Relaxed structures: InGaAlN3

In InGaAlN3, one N atom in 18 (next to 1 Ga and 3 In) was replaced by C or Ge. All runs used one cell of 36 atoms, in which the atoms and the lattice relaxed.

C substituting for N (next to 1 Ga and 3 In) in InGaAlN3 (P3m1), 1 in 18, spin-polarized, relaxed in PBEsol (Quantum ESPRESSO):
{"group": "P31m", "cell": {"a": 5.65, "c": 16.204}, "sites": [["Al", "1a", 0, 0, 0.3351], ["Al", "2b", "1/3", "2/3", 0.3363], ["Al", "3c", 0, 0.3343, 0.833], ["C", "1a", 0, 0, 0.1082], ["Ga", "1a", 0, 0, 0.6786], ["Ga", "1a", 0, 0, 0.9881], ["Ga", "2b", "1/3", "2/3", 0.6781], ["Ga", "2b", "1/3", "2/3", 0.9893], ["In", "3c", 0, 0.3324, 0.1672], ["In", "3c", 0, 0.3327, 0.5062], ["N", "1a", 0, 0, 0.4506], ["N", "1a", 0, 0, 0.7991], ["N", "2b", "1/3", "2/3", 0.1097], ["N", "2b", "1/3", "2/3", 0.4516], ["N", "2b", "1/3", "2/3", 0.7984], ["N", "3c", 0, 0.333, 0.6401], ["N", "3c", 0, 0.3356, 0.3019], ["N", "3c", 0, 0.3362, 0.9495]]}

Ge substituting for N (next to 1 Ga and 3 In) in InGaAlN3 (P3m1), 1 in 18, spin-polarized, relaxed in PBEsol (Quantum ESPRESSO):
{"group": "P31m", "cell": {"a": 5.684, "c": 16.54}, "sites": [["Al", "1a", 0, 0, 0.3379], ["Al", "2b", "1/3", "2/3", 0.3446], ["Al", "3c", 0, 0.3412, 0.8277], ["Ga", "1a", 0, 0, 0.6784], ["Ga", "1a", 0, 0, 0.9633], ["Ga", "2b", "1/3", "2/3", 0.6756], ["Ga", "2b", "1/3", "2/3", 0.9872], ["Ge", "1a", 0, 0, 0.1023], ["In", "3c", 0, 0.3296, 0.5085], ["In", "3c", 0, 0.3703, 0.1775], ["N", "1a", 0, 0, 0.4518], ["N", "1a", 0, 0, 0.798], ["N", "2b", "1/3", "2/3", 0.1076], ["N", "2b", "1/3", "2/3", 0.4573], ["N", "2b", "1/3", "2/3", 0.7934], ["N", "3c", 0, 0.3313, 0.64], ["N", "3c", 0, 0.3418, 0.3097], ["N", "3c", 0, 0.3452, 0.9421]]}
